Li2NbO3 (C2/m)

The starting structure is a calculated one from the Open Quantum Materials Database.

The geometry is from HSE06 (our DFT code, 420 eV cutoff) under symmetry constraints. Single-point runs followed with the hybrid HSE12+SOC (our DFT code). Values from r2SCAN (our DFT code) and the machine-learned potential SevenNet-0 follow a separate relaxation.

Computing times, on virtual CPUs of a shared Intel Xeon server
Method | k-points | One run
HSE06 (our DFT code) | 6×6×5 | 2 min on 2 CPUs
HSE06 (VASP) | 3×3×3 | not given
r2SCAN (our DFT code) | 6×6×5 | 78 s on 1 CPU
r2SCAN+D3(BJ)-ATM (our DFT code) | 6×6×5 | 45 s on 1 CPU
HSE12+SOC (our DFT code) | 3×3×3 | 4.1 min on 2 CPUs
SevenNet-0 | n/a | under 1 s on 1 CPU
One run is the wall time to compute the 12-atom cell from scratch, at fixed geometry with those k-points, plus any analysis of its bands, orbitals and charges, which differs between methods. Semilocal runs correct the energies, forces and stresses of HSE06 (VASP) and HSE12+SOC (our DFT code) for a coarse k-mesh, and a single run's time leaves them out.

HSE12 is a refit of the screened hybrid HSE06, with more exact exchange.

The crystal is monoclinic, C2/m (No. 12), with a = 5.207 Å, b = 8.790 Å, c = 5.234 Å, β = 108.1°. Its sites are Li 2a (0, 0, 0), 2d (0, 1/2, 1/2), 4g (0, 0.343, 0); O 4i (0.748, 0, 0.238), 8j (0.236, 0.174, 0.275); Nb 4h (0, 0.149, 1/2). Li has 6 O at 2.03 to 2.29 Å; Nb has 6 O at 1.96 to 2.17 Å.

Band gap (eV): HSE06 gives 1.67, r2SCAN gives 0.77, HSE12+SOC gives 2.07
Formation energy (eV/atom): HSE06 gives −2.429, r2SCAN gives −2.547, SevenNet-0 gives −2.306
Volume per atom (Å³): HSE06 gives 9.49, r2SCAN gives 9.54, SevenNet-0 gives 10.02
Bulk modulus (GPa): SevenNet-0 gives 84
Harmonic-mean electron mass (m_e): r2SCAN gives 1.869, HSE12+SOC gives 1.752
Harmonic-mean hole mass (m_e): r2SCAN gives 1.95, HSE12+SOC gives 1.90
Shear modulus (GPa): SevenNet-0 gives 43
Debye temperature from elasticity (K): SevenNet-0 gives 490
Highest TO phonon at Γ (cm⁻¹): SevenNet-0 gives 630

In HSE06 the gap is indirect. PBEsol in our DFT code disagrees on the shear modulus, giving 69 GPa.

At 0 K, PBEsol in our DFT code finds no imaginary vibration at the zone centre.